Fe2TaVO8 (Amm2)

This crystal was derived from FeVO4 (Cmcm) by replacing 50% of the V by Ta in an ordered pattern.

Structure relaxed by r2SCAN in the program VASP. Also run on that structure: the hybrid HSE06 (VASP). Relaxed separately: PBE (VASP).

Computing times, on virtual CPUs of a shared server
Method | k-points | One run
r2SCAN (VASP) | 5×5×4 | not given
r2SCAN (GPAW) | 5×5×4 | 8.3 min on 8 CPUs
PBE (VASP) | 5×5×4 | not given
SCAN (VASP) | 5×5×4 | not given
HSE06 (VASP) | 3×3×2 | not given
One run is the wall time to compute the 12-atom cell from scratch, at fixed geometry with those k-points, plus any analysis of its bands, orbitals and charges, which differs between methods.

The HSE06 k-mesh misses a band edge, which was reached by a step of 0.16 eV along the r2SCAN bands. The spins were started parallel, and another order may lie lower. A review of the runs doubts the band gap from HSE06 (VASP), as the step to a band edge, which was taken from another method's bands, may not hold here.

The crystal is orthorhombic (Amm2). Its primitive cell in POSCAR format:
Fe2TaVO8
1.0
-0.0002 -4.21 -2.875
-0.0002 4.21 -2.875
6.1524 0 -0.0003
O Ta V Fe
8 1 1 2
Direct
0.2338 0.277 0.25
0.7437 0.7101 0.75
0.2899 0.2563 0.75
0.723 0.7662 0.25
0.7358 0.2642 0.4662
0.2715 0.7285 0.9861
0.7358 0.2642 0.0338
0.2715 0.7285 0.5139
0.1427 0.8573 0.75
0.8563 0.1437 0.25
0.4981 0.5019 0.4943
0.4981 0.5019 0.0057

Ta has 4 O at 1.81 to 1.89 Å; V has 4 O at 1.67 to 1.79 Å; Fe has 6 O at 1.91 to 2.06 Å.

At 0 K, the machine-learned potential PET-OMat-S finds no imaginary vibration in a supercell of 48 atoms. Its r2SCAN energy of mixing from FeVO4 and FeTaO4 in the Cmcm structure is +7 meV/atom.

Property | r2SCAN | HSE06 | PBE
Band gap (eV) | 0.91 | 2.81 | 0.03
Formation energy (eV/atom) | −2.238 | n/a | −1.918
Spin moment per atom (μB) | 0.83 | 0.83 | 0.83
Volume per atom (Å³) | 12.41 | n/a | 12.95
Harmonic-mean electron mass (m_e) | 1.791 | n/a | n/a

In r2SCAN the valence edge is mainly O p and Fe d; the conduction edge is mainly Fe d. In GPAW, r2SCAN gives a band gap of 1.00 eV.